Relaxed structures: GaAl2P2Sb

Hydrostatic pressure was applied to GaAl2P2Sb. The atoms and the lattice relaxed at each pressure.

GaAl2P2Sb (I-4m2), relaxed in r2SCAN (VASP):
{"group": "I-4m2", "cell": {"a": 4.025, "c": 17.15}, "sites": [["Al", "4e", 0, 0, 0.3464], ["Ga", "2a", 0, 0, 0], ["P", "4f", 0, 0.5, 0.0772], ["Sb", "2d", 0, 0.5, 0.75]]}

GaAl2P2Sb (I-4m2), relaxed in rSCAN (VASP):
{"group": "I-4m2", "cell": {"a": 4.024, "c": 17.137}, "sites": [["Al", "4e", 0, 0, 0.3464], ["Ga", "2a", 0, 0, 0], ["P", "4f", 0, 0.5, 0.0773], ["Sb", "2d", 0, 0.5, 0.75]]}

GaAl2P2Sb (I-4m2), at 1 GPa, relaxed in r2SCAN (VASP):
{"group": "I-4m2", "cell": {"a": 4.007, "c": 17.08}, "sites": [["Al", "4e", 0, 0, 0.3465], ["Ga", "2a", 0, 0, 0], ["P", "4f", 0, 0.5, 0.0772], ["Sb", "2d", 0, 0.5, 0.75]]}

GaAl2P2Sb (I-4m2), at 1 GPa, relaxed in PBEsol (VASP):
{"group": "I-4m2", "cell": {"a": 4.0, "c": 17.044}, "sites": [["Al", "4e", 0, 0, 0.3468], ["Ga", "2a", 0, 0, 0], ["P", "4f", 0, 0.5, 0.0768], ["Sb", "2d", 0, 0.5, 0.75]]}

GaAl2P2Sb (I-4m2), at 2 GPa, relaxed in r2SCAN (VASP):
{"group": "I-4m2", "cell": {"a": 3.991, "c": 17.012}, "sites": [["Al", "4e", 0, 0, 0.3466], ["Ga", "2a", 0, 0, 0], ["P", "4f", 0, 0.5, 0.0771], ["Sb", "2d", 0, 0.5, 0.75]]}

GaAl2P2Sb (I-4m2), at 2 GPa, relaxed in PBEsol (VASP):
{"group": "I-4m2", "cell": {"a": 3.983, "c": 16.974}, "sites": [["Al", "4e", 0, 0, 0.3468], ["Ga", "2a", 0, 0, 0], ["P", "4f", 0, 0.5, 0.0767], ["Sb", "2d", 0, 0.5, 0.75]]}

GaAl2P2Sb (I-4m2), at 3 GPa, relaxed in r2SCAN (VASP):
{"group": "I-4m2", "cell": {"a": 3.975, "c": 16.947}, "sites": [["Al", "4e", 0, 0, 0.3467], ["Ga", "2a", 0, 0, 0], ["P", "4f", 0, 0.5, 0.0771], ["Sb", "2d", 0, 0.5, 0.75]]}

GaAl2P2Sb (I-4m2), at 3 GPa, relaxed in PBEsol (VASP):
{"group": "I-4m2", "cell": {"a": 3.966, "c": 16.907}, "sites": [["Al", "4e", 0, 0, 0.3469], ["Ga", "2a", 0, 0, 0], ["P", "4f", 0, 0.5, 0.0767], ["Sb", "2d", 0, 0.5, 0.75]]}

GaAl2P2Sb (I-4m2), at 3 GPa, relaxed in rSCAN (VASP):
{"group": "I-4m2", "cell": {"a": 3.975, "c": 16.926}, "sites": [["Al", "4e", 0, 0, 0.3467], ["Ga", "2a", 0, 0, 0], ["P", "4f", 0, 0.5, 0.0771], ["Sb", "2d", 0, 0.5, 0.75]]}
